Relaxed structures: PdNi3Ge2Si2

In PdNi3Ge2Si2, a fraction x of the Pd atoms was replaced by Co. Every composition used one cell of 16 atoms with 2 of these sites, and the atoms and the lattice relaxed.

PdNi3Ge2Si2 (Pm), relaxed in PBE (VASP):
{"group": "Pm", "cell": {"a": 5.435, "b": 3.429, "c": 5.889, "beta": 90.5}, "sites": [["Ge", "1a", 0.6918, 0, 0.0929], ["Ge", "1b", 0.8309, 0.5, 0.574], ["Ni", "1a", 0.0137, 0, 0.8174], ["Ni", "1b", 0.0037, 0.5, 0.1909], ["Ni", "1b", 0.4816, 0.5, 0.3045], ["Pd", "1a", 0.4931, 0, 0.6881], ["Si", "1a", 0.1816, 0, 0.4029], ["Si", "1b", 0.3035, 0.5, 0.9293]]}

CoNi3Ge2Si2 (Pm), relaxed in PBE (VASP):
{"group": "Pm", "cell": {"a": 5.366, "b": 3.287, "c": 5.819, "beta": 90.08}, "sites": [["Co", "1a", 0.4938, 0, 0.3085], ["Ge", "1a", 0.6843, 0, 0.9256], ["Ge", "1b", 0.8055, 0.5, 0.4197], ["Ni", "1a", 0.0184, 0, 0.1885], ["Ni", "1b", 0.0089, 0.5, 0.8087], ["Ni", "1b", 0.4812, 0.5, 0.6901], ["Si", "1a", 0.1887, 0, 0.5752], ["Si", "1b", 0.3191, 0.5, 0.0837]]}
